Relaxed structures: Cd7ZnTe8

In Cd7ZnTe8, one Te atom in 24 (site 3 of 8) was replaced by Cl or As. All runs used one cell of 48 atoms, in which the atoms and the lattice relaxed.

Cd7ZnTe8 (P3m1), relaxed in r2SCAN+rVV10:
{"group": "P3m1", "cell": {"a": 4.558, "c": 30.059}, "sites": [["Cd", "1b", "1/3", "2/3", 0.127], ["Cd", "1b", "1/3", "2/3", 0.3804], ["Cd", "1b", "1/3", "2/3", 0.6206], ["Cd", "1b", "1/3", "2/3", 0.8738], ["Cd", "1c", "2/3", "1/3", 0.0004], ["Cd", "1c", "2/3", "1/3", 0.2536], ["Cd", "1c", "2/3", "1/3", 0.7472], ["Te", "1b", "1/3", "2/3", 0.2208], ["Te", "1b", "1/3", "2/3", 0.4745], ["Te", "1b", "1/3", "2/3", 0.7143], ["Te", "1b", "1/3", "2/3", 0.9676], ["Te", "1c", "2/3", "1/3", 0.0942], ["Te", "1c", "2/3", "1/3", 0.3474], ["Te", "1c", "2/3", "1/3", 0.5877], ["Te", "1c", "2/3", "1/3", 0.8409], ["Zn", "1c", "2/3", "1/3", 0.4996]]}

Cl substituting for Te (site 3 of 8) in Cd7ZnTe8 (P3m1), 1 in 24, relaxed in r2SCAN:
{"group": "P31m", "cell": {"a": 7.961, "c": 30.118}, "sites": [["Cd", "1a", 0, 0, 0.2544], ["Cd", "1a", 0, 0, 0.7467], ["Cd", "1a", 0, 0, 0.9998], ["Cd", "2b", "1/3", "2/3", 0.0007], ["Cd", "2b", "1/3", "2/3", 0.2529], ["Cd", "2b", "1/3", "2/3", 0.7468], ["Cd", "3c", 0, 0.3321, 0.1272], ["Cd", "3c", 0, 0.3334, 0.8736], ["Cd", "3c", 0, 0.3336, 0.3808], ["Cd", "3c", 0, 0.3343, 0.6199], ["Cl", "1a", 0, 0, 0.3485], ["Te", "1a", 0, 0, 0.0946], ["Te", "1a", 0, 0, 0.5877], ["Te", "1a", 0, 0, 0.8411], ["Te", "2b", "1/3", "2/3", 0.0955], ["Te", "2b", "1/3", "2/3", 0.3472], ["Te", "2b", "1/3", "2/3", 0.5866], ["Te", "2b", "1/3", "2/3", 0.8411], ["Te", "3c", 0, 0.3304, 0.4741], ["Te", "3c", 0, 0.3316, 0.2224], ["Te", "3c", 0, 0.3335, 0.714], ["Te", "3c", 0, 0.3339, 0.9681], ["Zn", "1a", 0, 0, 0.4995], ["Zn", "2b", "1/3", "2/3", 0.4981]]}

Cl substituting for Te (site 3 of 8) in Cd7ZnTe8 (P3m1), 1 in 24, relaxed in PBEsol:
{"group": "P31m", "cell": {"a": 7.88, "c": 29.79}, "sites": [["Cd", "1a", 0, 0, 0.2546], ["Cd", "1a", 0, 0, 0.7467], ["Cd", "1a", 0, 0, 0.9998], ["Cd", "2b", "1/3", "2/3", 0.0008], ["Cd", "2b", "1/3", "2/3", 0.2529], ["Cd", "2b", "1/3", "2/3", 0.7468], ["Cd", "3c", 0, 0.3319, 0.1273], ["Cd", "3c", 0, 0.3329, 0.3806], ["Cd", "3c", 0, 0.3334, 0.8737], ["Cd", "3c", 0, 0.3345, 0.6199], ["Cl", "1a", 0, 0, 0.3484], ["Te", "1a", 0, 0, 0.0945], ["Te", "1a", 0, 0, 0.5878], ["Te", "1a", 0, 0, 0.8411], ["Te", "2b", "1/3", "2/3", 0.0955], ["Te", "2b", "1/3", "2/3", 0.3472], ["Te", "2b", "1/3", "2/3", 0.5865], ["Te", "2b", "1/3", "2/3", 0.8411], ["Te", "3c", 0, 0.3304, 0.4741], ["Te", "3c", 0, 0.3317, 0.2223], ["Te", "3c", 0, 0.3335, 0.7141], ["Te", "3c", 0, 0.334, 0.9682], ["Zn", "1a", 0, 0, 0.4994], ["Zn", "2b", "1/3", "2/3", 0.4977]]}

As substituting for Te (site 3 of 8) in Cd7ZnTe8 (P3m1), 1 in 24, relaxed in r2SCAN:
{"group": "P31m", "cell": {"a": 7.913, "c": 30.162}, "sites": [["As", "1a", 0, 0, 0.3475], ["Cd", "1a", 0, 0, 0.0012], ["Cd", "1a", 0, 0, 0.2617], ["Cd", "1a", 0, 0, 0.7466], ["Cd", "2b", "1/3", "2/3", 0.0016], ["Cd", "2b", "1/3", "2/3", 0.2551], ["Cd", "2b", "1/3", "2/3", 0.7468], ["Cd", "3c", 0, 0.309, 0.3772], ["Cd", "3c", 0, 0.3326, 0.129], ["Cd", "3c", 0, 0.3333, 0.8741], ["Cd", "3c", 0, 0.334, 0.6193], ["Te", "1a", 0, 0, 0.0948], ["Te", "1a", 0, 0, 0.587], ["Te", "1a", 0, 0, 0.8407], ["Te", "2b", "1/3", "2/3", 0.0953], ["Te", "2b", "1/3", "2/3", 0.3487], ["Te", "2b", "1/3", "2/3", 0.5863], ["Te", "2b", "1/3", "2/3", 0.8408], ["Te", "3c", 0, 0.3294, 0.2224], ["Te", "3c", 0, 0.3325, 0.4726], ["Te", "3c", 0, 0.3335, 0.7136], ["Te", "3c", 0, 0.3336, 0.968], ["Zn", "1a", 0, 0, 0.4984], ["Zn", "2b", "1/3", "2/3", 0.4974]]}

As substituting for Te (site 3 of 8) in Cd7ZnTe8 (P3m1), 1 in 24, relaxed in PBEsol:
{"group": "P31m", "cell": {"a": 7.832, "c": 29.847}, "sites": [["As", "1a", 0, 0, 0.3476], ["Cd", "1a", 0, 0, 0.0013], ["Cd", "1a", 0, 0, 0.2615], ["Cd", "1a", 0, 0, 0.7466], ["Cd", "2b", "1/3", "2/3", 0.0017], ["Cd", "2b", "1/3", "2/3", 0.2552], ["Cd", "2b", "1/3", "2/3", 0.7468], ["Cd", "3c", 0, 0.3099, 0.377], ["Cd", "3c", 0, 0.3328, 0.1291], ["Cd", "3c", 0, 0.3333, 0.8741], ["Cd", "3c", 0, 0.334, 0.6194], ["Te", "1a", 0, 0, 0.0949], ["Te", "1a", 0, 0, 0.587], ["Te", "1a", 0, 0, 0.8408], ["Te", "2b", "1/3", "2/3", 0.0953], ["Te", "2b", "1/3", "2/3", 0.3488], ["Te", "2b", "1/3", "2/3", 0.5863], ["Te", "2b", "1/3", "2/3", 0.8409], ["Te", "3c", 0, 0.3293, 0.2224], ["Te", "3c", 0, 0.3327, 0.4724], ["Te", "3c", 0, 0.3335, 0.7137], ["Te", "3c", 0, 0.3336, 0.968], ["Zn", "1a", 0, 0, 0.498], ["Zn", "2b", "1/3", "2/3", 0.497]]}

As substituting for Te (site 3 of 8) in Cd7ZnTe8 (P3m1), 1 in 24, relaxed in r2SCAN+rVV10:
{"group": "P31m", "cell": {"a": 7.859, "c": 30.01}, "sites": [["As", "1a", 0, 0, 0.3476], ["Cd", "1a", 0, 0, 0.0013], ["Cd", "1a", 0, 0, 0.2618], ["Cd", "1a", 0, 0, 0.7466], ["Cd", "2b", "1/3", "2/3", 0.0018], ["Cd", "2b", "1/3", "2/3", 0.2553], ["Cd", "2b", "1/3", "2/3", 0.7468], ["Cd", "3c", 0, 0.3092, 0.3773], ["Cd", "3c", 0, 0.3326, 0.1292], ["Cd", "3c", 0, 0.3333, 0.8741], ["Cd", "3c", 0, 0.334, 0.6193], ["Te", "1a", 0, 0, 0.0947], ["Te", "1a", 0, 0, 0.5868], ["Te", "1a", 0, 0, 0.8406], ["Te", "2b", "1/3", "2/3", 0.0953], ["Te", "2b", "1/3", "2/3", 0.3488], ["Te", "2b", "1/3", "2/3", 0.586], ["Te", "2b", "1/3", "2/3", 0.8407], ["Te", "3c", 0, 0.3291, 0.2224], ["Te", "3c", 0, 0.3326, 0.4726], ["Te", "3c", 0, 0.3335, 0.7135], ["Te", "3c", 0, 0.3337, 0.9679], ["Zn", "1a", 0, 0, 0.4982], ["Zn", "2b", "1/3", "2/3", 0.4971]]}
